Relaxed structures: SrCaNCl

Superlattices of SrCaNCl and BaCaNCl were built with (0001) interfaces. Each has n planes of Sr and then n of Ba, and n was varied. Each stands free: its atoms and lattice relaxed, so the two kinds of layer share one in-plane lattice. The two pure crystals are given unstrained, in the same structure.

BaSrCa2N2Cl2 (R3m), 2 + 2 superlattice, relaxed in PBE:
{"group": "R3m", "cell": {"a": 3.822, "c": 84.724}, "sites": [["Ba", "3a", 0, 0, 0.1919], ["Ba", "3a", 0, 0, 0.9443], ["Ca", "3a", 0, 0, 0.0577], ["Ca", "3a", 0, 0, 0.3101], ["Ca", "3a", 0, 0, 0.5577], ["Ca", "3a", 0, 0, 0.8052], ["Cl", "3a", 0, 0, 0.0004], ["Cl", "3a", 0, 0, 0.2479], ["Cl", "3a", 0, 0, 0.4954], ["Cl", "3a", 0, 0, 0.7479], ["N", "3a", 0, 0, 0.124], ["N", "3a", 0, 0, 0.3765], ["N", "3a", 0, 0, 0.629], ["N", "3a", 0, 0, 0.8766], ["Sr", "3a", 0, 0, 0.4416], ["Sr", "3a", 0, 0, 0.694]]}
